Computed properties of Pd3PtAg4 (C222)

Pd3PtAg4 was modelled from PdAg (I41/amd) by replacing 25% of the Pd by Pt in an ordered pattern.

Method
Structure relaxed by r2SCAN in our DFT code. Also run on that structure: RPA@r2SCAN (VASP). Relaxed separately: the hybrid HISS (our DFT code) and PBEsol (our DFT code).

Computing times, on virtual CPUs of a shared AMD EPYC server
Method | k-points | One run
r2SCAN (our DFT code) | 8×8×7 | 2.9 min on 1 CPU
PBEsol (our DFT code) | 8×8×7 | 77 s on 1 CPU
HISS (our DFT code) | 7×7×6 | 60 s on 8 CPUs
RPA@r2SCAN (VASP) | n/a | not given
One run is the wall time to compute the 8-atom cell from scratch, at fixed geometry with those k-points, plus any analysis of its bands, orbitals and charges, which differs between methods. The RPA's time for a cell covers about twenty starts of its program, on the primitive cell and several k-meshes, which count as one run.

The RPA's numerical error is about 5 meV per atom in a crystal with a clear gap and 15 in one without, or at times three times that, so it doesn't resolve smaller differences. HISS tends to make a metal's bands too wide and its moments too large, so a GGA is often nearer to measurement. HISS is a doubly range-separated hybrid on PBE, with exact exchange only at middle range. The density of states is a broadened average over interpolated bands, and can be 20% or more from the value at the Fermi level itself.

Structure
The crystal is orthorhombic (C222). Its primitive cell in extended XYZ format, in Å:
8
Lattice="2.0075 2.0075 -3.981 2.0075 2.0075 3.981 4.0112 -4.0112 0" pbc="T T T"
Pt 2.007 0.001 1.99
Pd 4.012 -2.005 -1.99
Pd 2.029 1.986 0
Pd 1.984 -1.984 0
Ag 3.997 -3.997 0
Ag 4.027 -0.012 0
Ag 4.012 -2.005 1.99
Ag 2.007 0.001 -1.99

Stability
At 0 K, r2SCAN finds no imaginary vibration at the zone centre. Its r2SCAN energy of mixing from PdAg and PtAg in the I41/amd structure is −4 meV/atom. In RPA@r2SCAN (VASP), at the r2SCAN geometry, this crystal's energy of mixing from PdAg and PtAg in the I41/amd structure is −7.9 meV/atom.

Properties
Formation energy (eV/atom): r2SCAN gives −0.053, PBEsol gives −0.018, RPA@r2SCAN gives −0.045
Volume per atom (Å³): r2SCAN gives 16.03, HISS gives 16.22, PBEsol gives 15.56
Bulk modulus (GPa): PBEsol gives 166
Density of states within 0.4 eV of E_F (states/eV per atom): r2SCAN gives 0.55, HISS gives 0.23, PBEsol gives 0.70
Shear modulus (GPa): PBEsol gives 54
Debye temperature from elasticity (K): PBEsol gives 278

It has no band gap in r2SCAN. It has none in HISS either.